Computed properties of MoCrB2 (I41md)

The starting structure is that of CrB (I4_1/amd), with 1/2 of the Cr replaced by Mo in one ordered arrangement.

Method
The geometry is from PBE (VASP, 520 eV cutoff) under symmetry constraints. Values from the machine-learned potential SevenNet-0 follow a separate relaxation.

Computing times, on virtual CPUs of a shared server
Method | k-points | One run
PBE (VASP) | 11×11×11 | 3.6 min on 1 CPU
SevenNet-0 | n/a | under 1 s on 1 CPU
One run is the wall time to compute the 8-atom cell from scratch, at fixed geometry with those k-points, plus any analysis of its bands, orbitals and charges, which differs between methods.

The density of states is a broadened average over interpolated bands, and can be 20% or more from the value at the Fermi level itself. The properties listed below are for a state with no moment on Cr.

Structure
The crystal is tetragonal (I41md). Its primitive cell in POSCAR format:
MoCrB2
1.0
0 -3.0302 0
-3.0302 0 0
1.5151 -1.5151 -8.2194
B Cr Mo
4 2 2
Direct
0.0965 0.9035 0.8069
0.8465 0.6535 0.3069
0.1576 0.3424 0.6848
0.4076 0.5924 0.1848
0.945 0.055 0.11
0.695 0.805 0.61
0.3009 0.1991 0.3983
0.5509 0.4491 0.8983

Stability
At 0 K, SevenNet-0 finds no imaginary vibration in a supercell of 32 atoms.

Properties
Property | Method and value
Formation energy (eV/atom) | PBE gives −0.491, SevenNet-0 gives −0.575
Volume per atom (Å³) | PBE gives 9.43, SevenNet-0 gives 9.43
Bulk modulus (GPa) | SevenNet-0 gives 297
Density of states at E_F (states/eV per atom) | PBE gives 0.49

It has no band gap in PBE, and the states at the Fermi level are mainly Cr d and Mo d.